Relaxed structures: Ba2HgFeS4

Biaxial strain was applied to Ba2HgFeS4 in the (110) plane. Positive strain is tensile. The atoms and the rest of the lattice relaxed, so that the only stress is the imposed one.

Ba2HgFeS4 (P4/mmm), -1% biaxial strain in the (110) plane, spin-polarized, relaxed in PBEsol:
{"group": "Cmmm", "cell": {"a": 6.357, "b": 6.453, "c": 10.482}, "sites": [["Ba", "4l", 0, 0.5, 0.2981], ["Fe", "2d", 0, 0, 0.5], ["Hg", "2a", 0, 0, 0], ["S", "4f", 0.25, 0.25, 0.5], ["S", "4k", 0, 0, 0.2255]]}

Ba2HgFeS4 (P4/mmm), -0.5% biaxial strain in the (110) plane, spin-polarized, relaxed in PBEsol:
{"group": "Cmmm", "cell": {"a": 6.389, "b": 6.437, "c": 10.535}, "sites": [["Ba", "4l", 0, 0.5, 0.2989], ["Fe", "2d", 0, 0, 0.5], ["Hg", "2a", 0, 0, 0], ["S", "4f", 0.25, 0.25, 0.5], ["S", "4k", 0, 0, 0.2243]]}

Ba2HgFeS4 (P4/mmm), +0.5% biaxial strain in the (110) plane, spin-polarized, relaxed in PBEsol:
{"group": "Cmmm", "cell": {"a": 6.405, "b": 6.454, "c": 10.641}, "sites": [["Ba", "4l", 0, 0.5, 0.3003], ["Fe", "2d", 0, 0, 0.5], ["Hg", "2a", 0, 0, 0], ["S", "4f", 0.25, 0.25, 0.5], ["S", "4k", 0, 0, 0.2222]]}

Ba2HgFeS4 (P4/mmm), +1% biaxial strain in the (110) plane, spin-polarized, relaxed in PBEsol:
{"group": "Cmmm", "cell": {"a": 6.388, "b": 6.486, "c": 10.694}, "sites": [["Ba", "4l", 0, 0.5, 0.301], ["Fe", "2d", 0, 0, 0.5], ["Hg", "2a", 0, 0, 0], ["S", "4f", 0.25, 0.25, 0.5], ["S", "4k", 0, 0, 0.2211]]}

Ba2HgFeS4 (P4/mmm), +1% biaxial strain in the (110) plane, other dimensions held, spin-polarized, relaxed in PBEsol:
{"group": "Cmmm", "cell": {"a": 6.421, "b": 6.486, "c": 10.694}, "sites": [["Ba", "4l", 0, 0.5, 0.3013], ["Fe", "2d", 0, 0, 0.5], ["Hg", "2a", 0, 0, 0], ["S", "4f", 0.25, 0.25, 0.5], ["S", "4k", 0, 0, 0.2211]]}
